Relaxed structures: V2MoAu

The outermost plane of Au on both faces of a (100) film of V2MoAu was replaced by Cu, Ag or Pt. The film has 24 atoms in its cell. They relaxed, at the in-plane lattice that an earlier step gave it.

A (100) film of V2MoAu, about 9 Å thick (on the ordered crystal's own axes), relaxed in PBEsol (doubtful: the cells may be in different spin or electronic states, so their differences needn't come from the stated change):
24
Lattice="3.078 0 0 0 12.284 0 0 0 20.6956" pbc="T T F"
Au 1.539 7.058 6.335
V 1.539 3.156 6.512
V 1.539 0.768 6.688
Mo 1.539 10.005 6.687
Au 0 5.09 7.69
V 0 8.587 7.84
Mo 0 2.2 8.122
V 0 11.465 8.152
Au 1.539 6.928 9.455
V 1.539 0.729 9.603
V 1.539 3.819 9.621
Mo 1.539 9.94 9.594
Mo 0 2.344 11.102
V 0 8.465 11.075
V 0 11.555 11.093
Au 0 5.356 11.241
V 1.539 0.819 12.543
Mo 1.539 10.084 12.574
V 1.539 3.697 12.856
Au 1.539 7.194 13.006
Mo 0 2.279 14.008
V 0 11.516 14.007
V 0 9.128 14.183
Au 0 5.226 14.361

A (100) film of V2MoAu, about 9 Å thick (on the ordered crystal's own axes), relaxed in r2SCAN (doubtful: the cells may be in different spin or electronic states, so their differences needn't come from the stated change):
24
Lattice="3.078 0 0 0 12.284 0 0 0 20.6956" pbc="T T F"
Au 1.539 7.058 6.236
V 1.539 3.128 6.441
V 1.539 0.765 6.638
Mo 1.539 10.01 6.651
Au 0 5.085 7.632
V 0 8.573 7.791
Mo 0 2.201 8.094
V 0 11.46 8.141
Au 1.539 6.924 9.436
V 1.539 0.728 9.596
V 1.539 3.836 9.605
Mo 1.539 9.92 9.593
Mo 0 2.364 11.102
V 0 8.448 11.09
V 0 11.556 11.099
Au 0 5.36 11.259
V 1.539 0.824 12.555
Mo 1.539 10.083 12.601
V 1.539 3.711 12.904
Au 1.539 7.199 13.063
Mo 0 2.274 14.045
V 0 11.519 14.058
V 0 9.156 14.254
Au 0 5.226 14.459

A (100) film of V2MoAu, about 9 Å thick (on the ordered crystal's own axes), with Cu for the outermost Au, spin-polarized, relaxed in PBEsol:
24
Lattice="3.078 0 0 0 12.284 0 0 0 21.0243" pbc="T T F"
V 1.539 3.462 6.638
Cu 1.539 7.06 6.761
Mo 1.539 9.895 6.856
V 1.539 0.7 6.976
Au 0 5.254 7.904
V 0 8.563 8.075
Mo 0 2.218 8.209
V 0 11.453 8.328
V 1.539 0.752 9.746
V 1.539 3.747 9.715
Au 1.539 6.987 9.691
Mo 1.539 9.958 9.788
Mo 0 2.326 11.236
Au 0 5.297 11.334
V 0 8.537 11.309
V 0 11.532 11.278
V 1.539 0.831 12.696
Mo 1.539 10.066 12.815
V 1.539 3.721 12.949
Au 1.539 7.03 13.12
V 0 11.584 14.048
Mo 0 2.389 14.168
Cu 0 5.224 14.263
V 0 8.823 14.386

A (100) film of V2MoAu, about 9 Å thick (on the ordered crystal's own axes), with Cu for the outermost Au, spin-polarized, relaxed in r2SCAN (doubtful):
24
Lattice="3.078 0 0 0 12.284 0 0 0 21.0243" pbc="T T F"
V 1.539 3.479 6.524
Cu 1.539 7.073 6.667
Mo 1.539 9.903 6.824
V 1.539 0.702 6.892
Au 0 5.28 7.834
V 0 8.553 8.035
Mo 0 2.234 8.178
V 0 11.451 8.319
V 1.539 3.781 9.675
Au 1.539 6.984 9.674
V 1.539 0.755 9.76
Mo 1.539 9.951 9.786
Mo 0 2.333 11.238
Au 0 5.3 11.35
V 0 8.504 11.349
V 0 11.529 11.264
V 1.539 0.833 12.706
Mo 1.539 10.05 12.846
V 1.539 3.731 12.989
Au 1.539 7.004 13.19
V 0 11.582 14.132
Mo 0 2.381 14.201
Cu 0 5.211 14.357
V 0 8.805 14.5

A (100) film of V2MoAu, about 9 Å thick (on the ordered crystal's own axes), with Ag for the outermost Au, spin-polarized, relaxed in PBEsol:
24
Lattice="3.078 0 0 0 12.284 0 0 0 21.0243" pbc="T T F"
Ag 1.539 6.993 6.419
V 1.539 3.459 6.629
Mo 1.539 9.96 6.847
V 1.539 0.709 6.974
Au 0 5.215 7.968
V 0 8.595 8.036
Mo 0 2.223 8.218
V 0 11.473 8.333
V 1.539 3.746 9.741
Au 1.539 6.991 9.667
V 1.539 0.757 9.75
Mo 1.539 9.959 9.773
Mo 0 2.325 11.251
V 0 8.538 11.283
V 0 11.527 11.274
Au 0 5.293 11.357
V 1.539 0.811 12.691
Mo 1.539 10.061 12.806
V 1.539 3.689 12.988
Au 1.539 7.069 13.056
V 0 11.575 14.05
Mo 0 2.324 14.177
V 0 8.825 14.396
Ag 0 5.291 14.605

A (100) film of V2MoAu, about 9 Å thick (on the ordered crystal's own axes), with Ag for the outermost Au, spin-polarized, relaxed in r2SCAN (doubtful):
24
Lattice="3.078 0 0 0 12.284 0 0 0 21.0243" pbc="T T F"
Ag 1.539 6.989 6.295
V 1.539 3.468 6.519
Mo 1.539 9.956 6.813
V 1.539 0.706 6.894
Au 0 5.228 7.908
V 0 8.577 7.997
Mo 0 2.229 8.194
V 0 11.467 8.322
Au 1.539 6.984 9.648
V 1.539 3.775 9.712
V 1.539 0.755 9.763
Mo 1.539 9.945 9.768
Mo 0 2.339 11.256
V 0 8.509 11.312
V 0 11.529 11.261
Au 0 5.3 11.376
V 1.539 0.817 12.702
Mo 1.539 10.055 12.83
V 1.539 3.707 13.027
Au 1.539 7.056 13.116
V 0 11.578 14.13
Mo 0 2.328 14.211
V 0 8.816 14.505
Ag 0 5.295 14.729

A (100) film of V2MoAu, about 9 Å thick (on the ordered crystal's own axes), with Pt for the outermost Au, spin-polarized, relaxed in PBEsol:
24
Lattice="3.078 0 0 0 12.284 0 0 0 21.0243" pbc="T T F"
V 1.539 3.477 6.614
Pt 1.539 7.177 6.636
V 1.539 0.7 6.944
Mo 1.539 10.008 6.888
Au 0 5.231 7.921
V 0 8.552 8.058
Mo 0 2.223 8.186
V 0 11.465 8.337
V 1.539 0.752 9.731
V 1.539 3.729 9.7
Au 1.539 7.014 9.721
Mo 1.539 9.973 9.81
Mo 0 2.311 11.214
Au 0 5.27 11.303
V 0 8.555 11.324
V 0 11.532 11.293
V 1.539 0.819 12.688
Mo 1.539 10.061 12.838
V 1.539 3.732 12.966
Au 1.539 7.053 13.103
Mo 0 2.276 14.136
V 0 11.584 14.08
Pt 0 5.107 14.389
V 0 8.807 14.41

A (100) film of V2MoAu, about 9 Å thick (on the ordered crystal's own axes), with Pt for the outermost Au, spin-polarized, relaxed in r2SCAN (doubtful):
24
Lattice="3.078 0 0 0 12.284 0 0 0 21.0243" pbc="T T F"
V 1.539 3.503 6.465
Pt 1.539 7.23 6.544
V 1.539 0.754 6.867
Mo 1.539 10.053 6.879
Au 0 5.26 7.831
V 0 8.564 8.029
Mo 0 2.261 8.15
V 0 11.482 8.325
V 1.539 0.767 9.744
V 1.539 3.775 9.658
Au 1.539 7.007 9.7
Mo 1.539 9.967 9.818
Mo 0 2.317 11.206
Au 0 5.277 11.324
V 0 11.517 11.28
V 0 8.509 11.367
V 1.539 0.802 12.699
Mo 1.539 10.023 12.874
V 1.539 3.72 12.995
Au 1.539 7.024 13.194
Mo 0 2.231 14.145
V 0 11.53 14.157
Pt 0 5.054 14.48
V 0 8.781 14.559
